Relaxed structures: Zr2CSn

Films of Zr2CSn with (11-20) faces were cut to different thicknesses. Each has the bulk's composition, and bare surfaces. Indices refer to the conventional cell of the ordered crystal (P63/mmc). The in-plane lattice was held at the bulk's, and all atoms relaxed.

Zr2CSn (P63/mmc), relaxed in PBEsol (VASP):
{"group": "P6_3/mmc", "cell": {"a": 3.344, "c": 14.537}, "sites": [["C", "2a", 0, 0, 0], ["Sn", "2d", "1/3", "2/3", 0.75], ["Zr", "4f", "1/3", "2/3", 0.0854]]}

The (11-20) surface of Zr2CSn (P63/mmc), 5.0 Å film, relaxed in PBEsol (VASP):
24
Lattice="14.5366 0 0 0 5.7926 0 0 0 16.3444" pbc="T T F"
Sn 3.634 0.63 6.627
Zr 8.403 1.073 6.577
Zr 13.402 1.073 6.577
Zr 1.135 4.72 6.577
Zr 6.134 4.72 6.577
Sn 10.902 5.163 6.627
C 0 2.896 6.658
C 7.268 2.896 6.658
C 0 0 8.172
C 7.268 0 8.172
Zr 1.304 1.942 8.172
Zr 5.964 1.942 8.172
Sn 10.902 1.99 8.172
Sn 3.634 3.802 8.172
Zr 8.572 3.851 8.172
Zr 13.233 3.851 8.172
Sn 3.634 0.63 9.717
C 0 2.896 9.687
C 7.268 2.896 9.687
Sn 10.902 5.163 9.717
Zr 8.403 1.073 9.767
Zr 13.402 1.073 9.767
Zr 1.135 4.72 9.767
Zr 6.134 4.72 9.767

The (11-20) surface of Zr2CSn (P63/mmc), 6.7 Å film, relaxed in PBEsol (VASP):
32
Lattice="14.5366 0 0 0 5.7926 0 0 0 18.0165" pbc="T T F"
Zr 8.407 1.089 6.531
Zr 13.398 1.089 6.531
Zr 1.138 4.704 6.531
Zr 6.13 4.704 6.531
Sn 3.634 0.7 6.743
C 0 2.896 6.684
C 7.268 2.896 6.684
Sn 10.902 5.092 6.743
Sn 10.902 2.072 7.878
Sn 3.634 3.72 7.878
C 0 0 8.108
C 7.268 0 8.108
Zr 1.258 1.933 8.217
Zr 6.01 1.933 8.217
Zr 8.527 3.86 8.217
Zr 13.278 3.86 8.217
Zr 8.527 0.963 9.799
Zr 13.278 0.963 9.799
Zr 1.258 4.829 9.799
Zr 6.01 4.829 9.799
C 0 2.896 9.908
C 7.268 2.896 9.908
Sn 3.634 0.824 10.139
Sn 10.902 4.969 10.139
C 0 0 11.332
C 7.268 0 11.332
Sn 10.902 2.196 11.273
Sn 3.634 3.597 11.273
Zr 1.138 1.807 11.486
Zr 6.13 1.807 11.486
Zr 8.407 3.985 11.486
Zr 13.398 3.985 11.486

The (11-20) surface of Zr2CSn (P63/mmc), 8.4 Å film, relaxed in PBEsol (VASP):
40
Lattice="14.5366 0 0 0 5.7926 0 0 0 19.6887" pbc="T T F"
Sn 3.634 0.728 6.504
Sn 10.902 5.065 6.504
Zr 8.431 1.07 6.567
Zr 13.374 1.07 6.567
Zr 1.163 4.723 6.567
Zr 6.105 4.723 6.567
C 0 2.896 6.665
C 7.268 2.896 6.665
Sn 10.902 1.957 8.019
Sn 3.634 3.836 8.019
C 0 0 8.139
C 7.268 0 8.139
Zr 1.273 1.929 8.157
Zr 5.995 1.929 8.157
Zr 8.541 3.864 8.157
Zr 13.264 3.864 8.157
Sn 3.634 0.886 9.844
Zr 8.497 0.983 9.844
Zr 13.308 0.983 9.844
C 0 2.896 9.844
C 7.268 2.896 9.844
Zr 1.229 4.809 9.844
Zr 6.039 4.809 9.844
Sn 10.902 4.907 9.844
C 0 0 11.549
C 7.268 0 11.549
Zr 1.273 1.929 11.532
Zr 5.995 1.929 11.532
Zr 8.541 3.864 11.532
Zr 13.264 3.864 11.532
Sn 10.902 1.957 11.67
Sn 3.634 3.836 11.67
C 0 2.896 13.024
C 7.268 2.896 13.024
Zr 8.431 1.07 13.122
Zr 13.374 1.07 13.122
Zr 1.163 4.723 13.122
Zr 6.105 4.723 13.122
Sn 3.634 0.728 13.185
Sn 10.902 5.065 13.185
